Relaxed structures: CdS

In CdS, a fraction x of the Cd atoms was replaced by Zn. Every composition used one cell of 16 atoms with 8 of these sites, and the atoms and the lattice relaxed.

CdS (Cm), relaxed in HSE06 (VASP):
{"group": "Cm", "cell": {"a": 7.221, "b": 4.168, "c": 13.795, "beta": 100.05}, "sites": [["Cd", "2a", 0.0835, 0.5, 0.7499], ["Cd", "2a", 0.3335, 0.5, 0.5], ["Cd", "2a", 0.4167, 0, 0.2503], ["Cd", "2a", 0.4998, 0.5, 0.0001], ["S", "2a", 0.0208, 0.5, 0.5619], ["S", "2a", 0.2706, 0.5, 0.3121], ["S", "2a", 0.3538, 0, 0.0622], ["S", "2a", 0.4375, 0.5, 0.8121]]}

Zn3Cd5S8 (Pm), relaxed in PBEsol (VASP):
{"group": "Pm", "cell": {"a": 6.952, "b": 3.974, "c": 13.289, "beta": 100.42}, "sites": [["Cd", "1a", 0.8239, 0, 0.4954], ["Cd", "1b", 0.0845, 0.5, 0.753], ["Cd", "1b", 0.3428, 0.5, 0.4998], ["Cd", "1b", 0.4995, 0.5, 0.0011], ["Cd", "1b", 0.9192, 0.5, 0.2462], ["S", "1a", 0.3343, 0, 0.0665], ["S", "1a", 0.53, 0, 0.5786], ["S", "1a", 0.7446, 0, 0.3035], ["S", "1a", 0.9267, 0, 0.8219], ["S", "1b", 0.0238, 0.5, 0.561], ["S", "1b", 0.2857, 0.5, 0.3063], ["S", "1b", 0.4529, 0.5, 0.8083], ["S", "1b", 0.8674, 0.5, 0.0539], ["Zn", "1a", 0.4077, 0, 0.2447], ["Zn", "1a", 0.5909, 0, 0.7571], ["Zn", "1a", 0.9984, 0, 0.9999]]}

Zn3Cd5S8 (Pm), relaxed in r2SCAN (VASP):
{"group": "Pm", "cell": {"a": 7.009, "b": 4.002, "c": 13.389, "beta": 100.47}, "sites": [["Cd", "1a", 0.8228, 0, 0.4954], ["Cd", "1b", 0.0851, 0.5, 0.7533], ["Cd", "1b", 0.3417, 0.5, 0.5001], ["Cd", "1b", 0.4997, 0.5, 0.0013], ["Cd", "1b", 0.9197, 0.5, 0.2461], ["S", "1a", 0.3337, 0, 0.0667], ["S", "1a", 0.5295, 0, 0.5789], ["S", "1a", 0.7443, 0, 0.3032], ["S", "1a", 0.9265, 0, 0.822], ["S", "1b", 0.0229, 0.5, 0.561], ["S", "1b", 0.2864, 0.5, 0.3063], ["S", "1b", 0.4537, 0.5, 0.8083], ["S", "1b", 0.8679, 0.5, 0.0536], ["Zn", "1a", 0.4085, 0, 0.2446], ["Zn", "1a", 0.5915, 0, 0.7568], ["Zn", "1a", 0.9986, 0, 0.9996]]}

ZnCdS2 (Pm), relaxed in HSE06 (VASP):
{"group": "Pm", "cell": {"a": 6.959, "b": 3.976, "c": 13.281, "beta": 100.45}, "sites": [["Cd", "1b", 0.079, 0.5, 0.7467], ["Cd", "1b", 0.34, 0.5, 0.5014], ["Cd", "1b", 0.499, 0.5, 0.9976], ["Cd", "1b", 0.9146, 0.5, 0.2516], ["S", "1a", 0.3399, 0, 0.0679], ["S", "1a", 0.545, 0, 0.5721], ["S", "1a", 0.7493, 0, 0.3174], ["S", "1a", 0.9293, 0, 0.8217], ["S", "1b", 0.0034, 0.5, 0.5519], ["S", "1b", 0.283, 0.5, 0.307], ["S", "1b", 0.4496, 0.5, 0.8031], ["S", "1b", 0.8666, 0.5, 0.0574], ["Zn", "1a", 0.0014, 0, 0.0024], ["Zn", "1a", 0.4122, 0, 0.2487], ["Zn", "1a", 0.5937, 0, 0.7524], ["Zn", "1a", 0.8264, 0, 0.498]]}

ZnCdS2 (Pm), relaxed in PBEsol (VASP):
{"group": "Pm", "cell": {"a": 6.886, "b": 3.929, "c": 13.151, "beta": 100.5}, "sites": [["Cd", "1b", 0.0788, 0.5, 0.7462], ["Cd", "1b", 0.3405, 0.5, 0.5013], ["Cd", "1b", 0.4982, 0.5, 0.9972], ["Cd", "1b", 0.9144, 0.5, 0.2514], ["S", "1a", 0.3388, 0, 0.0683], ["S", "1a", 0.547, 0, 0.5729], ["S", "1a", 0.7481, 0, 0.3178], ["S", "1a", 0.9292, 0, 0.8224], ["S", "1b", 0.0031, 0.5, 0.5513], ["S", "1b", 0.2836, 0.5, 0.3068], ["S", "1b", 0.45, 0.5, 0.8027], ["S", "1b", 0.8666, 0.5, 0.0571], ["Zn", "1a", 0.001, 0, 0.0025], ["Zn", "1a", 0.412, 0, 0.2485], ["Zn", "1a", 0.5944, 0, 0.7529], ["Zn", "1a", 0.8266, 0, 0.4979]]}

ZnCdS2 (Pm), relaxed in r2SCAN (VASP):
{"group": "Pm", "cell": {"a": 6.94, "b": 3.954, "c": 13.24, "beta": 100.58}, "sites": [["Cd", "1b", 0.0787, 0.5, 0.746], ["Cd", "1b", 0.3416, 0.5, 0.5018], ["Cd", "1b", 0.4987, 0.5, 0.9974], ["Cd", "1b", 0.9138, 0.5, 0.2517], ["S", "1a", 0.3384, 0, 0.0684], ["S", "1a", 0.5489, 0, 0.5733], ["S", "1a", 0.7462, 0, 0.3176], ["S", "1a", 0.9292, 0, 0.8227], ["S", "1b", 0.0032, 0.5, 0.5507], ["S", "1b", 0.2832, 0.5, 0.3068], ["S", "1b", 0.4505, 0.5, 0.8025], ["S", "1b", 0.8672, 0.5, 0.0571], ["Zn", "1a", 0.0012, 0, 0.0025], ["Zn", "1a", 0.4103, 0, 0.2484], ["Zn", "1a", 0.5948, 0, 0.753], ["Zn", "1a", 0.8264, 0, 0.4973]]}

Zn3CdS4 (Pm), relaxed in HSE06 (VASP):
{"group": "Pm", "cell": {"a": 6.795, "b": 3.904, "c": 13.019, "beta": 100.17}, "sites": [["Cd", "1a", 0.4162, 0, 0.2446], ["Cd", "1b", 0.0842, 0.5, 0.7517], ["S", "1a", 0.3499, 0, 0.0476], ["S", "1a", 0.5227, 0, 0.562], ["S", "1a", 0.785, 0, 0.3145], ["S", "1a", 0.9209, 0, 0.8225], ["S", "1b", 0.0171, 0.5, 0.5547], ["S", "1b", 0.2585, 0.5, 0.3193], ["S", "1b", 0.4563, 0.5, 0.812], ["S", "1b", 0.8542, 0.5, 0.0676], ["Zn", "1a", 0.584, 0, 0.7472], ["Zn", "1a", 0.8323, 0, 0.4981], ["Zn", "1a", 0.9943, 0, 0.0048], ["Zn", "1b", 0.3341, 0.5, 0.5023], ["Zn", "1b", 0.5057, 0.5, 0.9956], ["Zn", "1b", 0.9171, 0.5, 0.2527]]}

Zn3CdS4 (Pm), relaxed in PBEsol (VASP):
{"group": "Pm", "cell": {"a": 6.716, "b": 3.856, "c": 12.884, "beta": 100.17}, "sites": [["Cd", "1a", 0.4158, 0, 0.2436], ["Cd", "1b", 0.0848, 0.5, 0.7518], ["S", "1a", 0.3496, 0, 0.0465], ["S", "1a", 0.5228, 0, 0.562], ["S", "1a", 0.7853, 0, 0.3148], ["S", "1a", 0.9198, 0, 0.8232], ["S", "1b", 0.0171, 0.5, 0.5545], ["S", "1b", 0.2578, 0.5, 0.3198], ["S", "1b", 0.4577, 0.5, 0.8121], ["S", "1b", 0.8544, 0.5, 0.0682], ["Zn", "1a", 0.5837, 0, 0.7465], ["Zn", "1a", 0.832, 0, 0.4982], ["Zn", "1a", 0.9942, 0, 0.0053], ["Zn", "1b", 0.3343, 0.5, 0.5025], ["Zn", "1b", 0.5067, 0.5, 0.9955], ["Zn", "1b", 0.9166, 0.5, 0.2527]]}

Zn3CdS4 (Pm), relaxed in r2SCAN (VASP):
{"group": "Pm", "cell": {"a": 6.76, "b": 3.877, "c": 12.968, "beta": 100.21}, "sites": [["Cd", "1a", 0.4147, 0, 0.2432], ["Cd", "1b", 0.0835, 0.5, 0.7515], ["S", "1a", 0.3498, 0, 0.0459], ["S", "1a", 0.5243, 0, 0.5625], ["S", "1a", 0.7846, 0, 0.315], ["S", "1a", 0.9189, 0, 0.8234], ["S", "1b", 0.0181, 0.5, 0.5542], ["S", "1b", 0.2572, 0.5, 0.3202], ["S", "1b", 0.4569, 0.5, 0.8118], ["S", "1b", 0.8547, 0.5, 0.0684], ["Zn", "1a", 0.5834, 0, 0.7473], ["Zn", "1a", 0.8331, 0, 0.4981], ["Zn", "1a", 0.9944, 0, 0.005], ["Zn", "1b", 0.3357, 0.5, 0.5027], ["Zn", "1b", 0.5071, 0.5, 0.9947], ["Zn", "1b", 0.9161, 0.5, 0.2533]]}

ZnS (Cm), relaxed in HSE06 (VASP):
{"group": "Cm", "cell": {"a": 6.64, "b": 3.831, "c": 12.73, "beta": 100.02}, "sites": [["S", "2a", 0.0208, 0.5, 0.5623], ["S", "2a", 0.2706, 0.5, 0.312], ["S", "2a", 0.3541, 0, 0.0624], ["S", "2a", 0.4376, 0.5, 0.8126], ["Zn", "2a", 0.0834, 0.5, 0.7499], ["Zn", "2a", 0.3332, 0.5, 0.4996], ["Zn", "2a", 0.4165, 0, 0.2497], ["Zn", "2a", 0.5, 0.5, 0]]}
